BaBiS3 (Pm-3m)

This crystal was modelled from BaBiO3 (Pm-3m) by replacing O by S.

We optimised the atoms and lattice with plane-wave r2SCAN in our DFT code, keeping the symmetry. We then ran all-electron PBEsol+SOC (Elk) on the result. For comparison we relaxed it with the hybrid HSE06 (our DFT code) and PBEsol (our DFT code).

Computing times, on virtual CPUs of a shared AMD EPYC server
Method | k-points | One run
r2SCAN (our DFT code) | 9×9×9 | 32 s on 1 CPU
r2SCAN (VASP) | 9×9×9 | not given
PBEsol (our DFT code) | 9×9×9 | 20 s on 1 CPU
PBEsol+SOC (Elk) | 9×9×9 | not given
TM (VASP) | 9×9×9 | not given
LAK (VASP) | 9×9×9 | not given
HSE12 (our DFT code) | 7×7×7 | 26 s on 4 CPUs
HSE06 (our DFT code) | 7×7×7 | 27 s on 4 CPUs
One run is the wall time to compute the 5-atom cell from scratch, at fixed geometry with those k-points, plus any analysis of its bands, orbitals and charges, which differs between methods.

A machine-learned potential finds that this structure, once disturbed, distorts and gains at least 166 meV per atom. The formation energy's elemental references include the S8 molecule. HSE06 tends to make a metal's bands too wide and its moments too large, so a GGA is often nearer to measurement. The density of states is a broadened average over interpolated bands, and can be 20% or more from the value at the Fermi level itself.

The crystal is cubic (Pm-3m). Its primitive cell in fractional coordinates:
a, b, c = 5.216, 5.216, 5.216 Å; α, β, γ = 90°, 90°, 90°
S 0 0.5 0.5
S 0.5 0 0.5
S 0.5 0.5 0
Ba 0 0 0
Bi 0.5 0.5 0.5

At 0 K, PBEsol finds it unstable, with imaginary vibration at the zone centre (down to 75i cm⁻¹).

Property | r2SCAN | HSE06 | PBEsol | PBEsol+SOC
Formation energy (eV/atom) | −0.993 | −0.857 | −0.837 | n/a
Volume per atom (Å³) | 28.37 | 28.02 | 27.75 | n/a
Bulk modulus (GPa) | 52 | 57 | 52 | n/a
Density of states at E_F (states/eV per atom) | 0.49 | 0.22 | 0.53 | 0.60
Shear modulus (GPa) | 28 | 30 | 25 | n/a
Debye temperature from elasticity (K) | 254 | 259 | 240 | n/a
Highest phonon at Γ (cm⁻¹) | n/a | n/a | 277 | n/a

It has no band gap in r2SCAN, and the states at the Fermi level are mainly S p. It has none in HSE12 or HSE06 either.